Relaxed structures: Ga3AlAs4

In strained Ga3AlAs4, one Ga atom in 12 (site 2 of 2) was replaced by Fe or Ge. All runs used one cell of 32 atoms, in which the atoms and the lattice normal to the strained plane relaxed.

Ga3AlAs4 (P-42m), under -1.2% of biaxial strain in the (001) plane, relaxed in r2SCAN:
{"group": "P-42m", "cell": {"a": 5.612, "c": 5.721}, "sites": [["Al", "1a", 0, 0, 0], ["As", "4n", 0.2497, 0.2497, 0.7501], ["Ga", "1d", 0.5, 0.5, 0], ["Ga", "2f", 0, 0.5, 0.5]]}

Fe substituting for Ga (site 2 of 2) in Ga3AlAs4 (P-42m), under -1.2% of biaxial strain in the (001) plane, 1 in 12, spin-polarized, relaxed in r2SCAN:
{"group": "I-42m", "cell": {"a": 11.225, "c": 11.442}, "sites": [["Al", "8i", 0.2493, 0.2493, 0.0006], ["As", "8i", 0.1236, 0.1236, 0.1246], ["As", "8i", 0.1252, 0.1252, 0.6249], ["As", "16j", 0.1249, 0.3745, 0.8753], ["Fe", "2a", 0, 0, 0], ["Ga", "2b", 0, 0, 0.5], ["Ga", "4c", 0, 0.5, 0], ["Ga", "16j", 0.0004, 0.2501, 0.2503]]}

Ge substituting for Ga (site 2 of 2) in Ga3AlAs4 (P-42m), under -1.2% of biaxial strain in the (001) plane, 1 in 12, relaxed in r2SCAN:
{"group": "I-42m", "cell": {"a": 11.225, "c": 11.525}, "sites": [["Al", "8i", 0.2496, 0.2496, 0.4992], ["As", "8i", 0.1252, 0.1252, 0.6247], ["As", "8i", 0.1275, 0.1275, 0.1282], ["As", "16j", 0.1248, 0.375, 0.8753], ["Ga", "2b", 0, 0, 0.5], ["Ga", "4c", 0, 0.5, 0], ["Ga", "16j", 0.001, 0.251, 0.749], ["Ge", "2a", 0, 0, 0]]}
